Trigonal Ru3Ir2Ni from first principles

This crystal was modelled from Ru3Ir2Co (P-3m1; itself made from Ir by substitution) by replacing Co by Ni.

How was it computed?
VASP relaxed the cell in PBEsol, with PBE PAW potentials (Ni, Ru_pv, Ir), a 450 eV cutoff, Gaussian smearing of 0.1 eV. A copy was also relaxed with the machine-learned potential SevenNet-l3i5 and PBE (GPAW).

Computing times, on virtual CPUs of a shared server
Method | k-points | One run
PBEsol (VASP) | 15×15×3 | not given
PBE (GPAW) | 15×15×3 | 2.8 min on 8 CPUs
SevenNet-l3i5 | n/a | under 1 s on 1 CPU
One run is the wall time to compute the 6-atom cell from scratch, at fixed geometry with those k-points, plus any analysis of its bands, orbitals and charges, which differs between methods.

The density of states is a broadened average over interpolated bands, and can be 20% or more from the value at the Fermi level itself. The spins were started parallel, and another order may lie lower.

What does the calculation predict?
Property | PBEsol | SevenNet-l3i5 | PBE
Formation energy (eV/atom) | 0.071 | 0.113 | n/a
Spin moment per atom (μB) | 0.02 | n/a | 0.05
Volume per atom (Å³) | 13.21 | 14.00 | 13.63
Bulk modulus (GPa) | n/a | 240 | n/a
Density of states at E_F (states/eV per atom) | 1.07 | n/a | 1.13

It has no band gap in PBEsol, and the states at the Fermi level are mainly Ru d and Ni d.

What is known of its stability?
At 0 K, SevenNet-l3i5 finds no imaginary vibration at the zone centre. In PBEsol it is unstable against its elements.

Where are the atoms?
The crystal is trigonal (P-3m1). Its primitive cell in extended XYZ format, in Å:
6
Lattice="0 2.3066 1.3317 0 -2.3066 1.3317 12.9011 0 0" pbc="T T T"
Ni 6.451 0 0
Ru 4.397 0.769 1.332
Ru 0 0 0
Ru 8.504 -0.769 1.332
Ir 2.207 -0.769 1.332
Ir 10.694 0.769 1.332